Relaxed structures: LaCo2P2

In LaCo2P2 at 6 GPa, every Co atom was replaced by Fe, Ni or Ir. Each began in the structure of LaCo2P2, and the atoms and the lattice relaxed at 6 GPa within its symmetry.

LaCo2P2 (I4/mmm), at 6 GPa, spin-polarized, relaxed in vdW-DF2 (VASP):
{"group": "I4/mmm", "cell": {"a": 3.814, "c": 11.347}, "sites": [["Co", "4d", 0, 0.5, 0.25], ["La", "2a", 0, 0, 0], ["P", "4e", 0, 0, 0.3539]]}

LaCo2P2 (I4/mmm), at 6 GPa, spin-polarized, relaxed in optB88-vdW (SIESTA):
{"group": "I4/mmm", "cell": {"a": 3.796, "c": 10.747}, "sites": [["Co", "4d", 0, 0.5, 0.25], ["La", "2a", 0, 0, 0], ["P", "4e", 0, 0, 0.3567]]}

LaFe2P2 (I4/mmm), at 6 GPa, relaxed in r2SCAN (our DFT code):
{"group": "I4/mmm", "cell": {"a": 3.764, "c": 10.678}, "sites": [["Fe", "4d", 0, 0.5, 0.25], ["La", "2a", 0, 0, 0], ["P", "4e", 0, 0, 0.3502]]}

LaFe2P2 (I4/mmm), at 6 GPa, relaxed in PBEsol (our DFT code):
{"group": "I4/mmm", "cell": {"a": 3.762, "c": 10.313}, "sites": [["Fe", "4d", 0, 0.5, 0.25], ["La", "2a", 0, 0, 0], ["P", "4e", 0, 0, 0.3543]]}

LaFe2P2 (I4/mmm), at 6 GPa, relaxed in vdW-DF2 (VASP):
{"group": "I4/mmm", "cell": {"a": 3.847, "c": 11.088}, "sites": [["Fe", "4d", 0, 0.5, 0.25], ["La", "2a", 0, 0, 0], ["P", "4e", 0, 0, 0.3508]]}

LaFe2P2 (I4/mmm), at 6 GPa, relaxed in HSE06 (our DFT code):
{"group": "I4/mmm", "cell": {"a": 3.801, "c": 10.062}, "sites": [["Fe", "4d", 0, 0.5, 0.25], ["La", "2a", 0, 0, 0], ["P", "4e", 0, 0, 0.3522]]}

LaNi2P2 (I4/mmm), at 6 GPa, relaxed in r2SCAN (our DFT code):
{"group": "I4/mmm", "cell": {"a": 3.953, "c": 9.442}, "sites": [["La", "2a", 0, 0, 0], ["Ni", "4d", 0, 0.5, 0.25], ["P", "4e", 0, 0, 0.3692]]}

LaNi2P2 (I4/mmm), at 6 GPa, relaxed in PBEsol (our DFT code):
{"group": "I4/mmm", "cell": {"a": 3.917, "c": 9.352}, "sites": [["La", "2a", 0, 0, 0], ["Ni", "4d", 0, 0.5, 0.25], ["P", "4e", 0, 0, 0.3712]]}

LaNi2P2 (I4/mmm), at 6 GPa, relaxed in vdW-DF2 (VASP):
{"group": "I4/mmm", "cell": {"a": 4.065, "c": 9.801}, "sites": [["La", "2a", 0, 0, 0], ["Ni", "4d", 0, 0.5, 0.25], ["P", "4e", 0, 0, 0.3676]]}

LaNi2P2 (I4/mmm), at 6 GPa, relaxed in HSE06 (our DFT code):
{"group": "I4/mmm", "cell": {"a": 3.96, "c": 9.266}, "sites": [["La", "2a", 0, 0, 0], ["Ni", "4d", 0, 0.5, 0.25], ["P", "4e", 0, 0, 0.3719]]}

LaIr2P2 (I4/mmm), at 6 GPa, relaxed in r2SCAN (our DFT code):
{"group": "I4/mmm", "cell": {"a": 3.9, "c": 11.417}, "sites": [["Ir", "4d", 0, 0.5, 0.25], ["La", "2a", 0, 0, 0], ["P", "4e", 0, 0, 0.365]]}

LaIr2P2 (I4/mmm), at 6 GPa, relaxed in PBEsol (our DFT code):
{"group": "I4/mmm", "cell": {"a": 3.896, "c": 10.967}, "sites": [["Ir", "4d", 0, 0.5, 0.25], ["La", "2a", 0, 0, 0], ["P", "4e", 0, 0, 0.3712]]}

LaIr2P2 (I4/mmm), at 6 GPa, relaxed in vdW-DF2 (VASP):
{"group": "I4/mmm", "cell": {"a": 4.02, "c": 11.692}, "sites": [["Ir", "4d", 0, 0.5, 0.25], ["La", "2a", 0, 0, 0], ["P", "4e", 0, 0, 0.366]]}

LaIr2P2 (I4/mmm), at 6 GPa, relaxed in HSE06 (our DFT code):
{"group": "I4/mmm", "cell": {"a": 3.887, "c": 11.286}, "sites": [["Ir", "4d", 0, 0.5, 0.25], ["La", "2a", 0, 0, 0], ["P", "4e", 0, 0, 0.3662]]}

LaIr2P2 (I4/mmm), at 6 GPa, relaxed in optB88-vdW (SIESTA):
{"group": "I4/mmm", "cell": {"a": 3.961, "c": 11.169}, "sites": [["Ir", "4d", 0, 0.5, 0.25], ["La", "2a", 0, 0, 0], ["P", "4e", 0, 0, 0.3707]]}
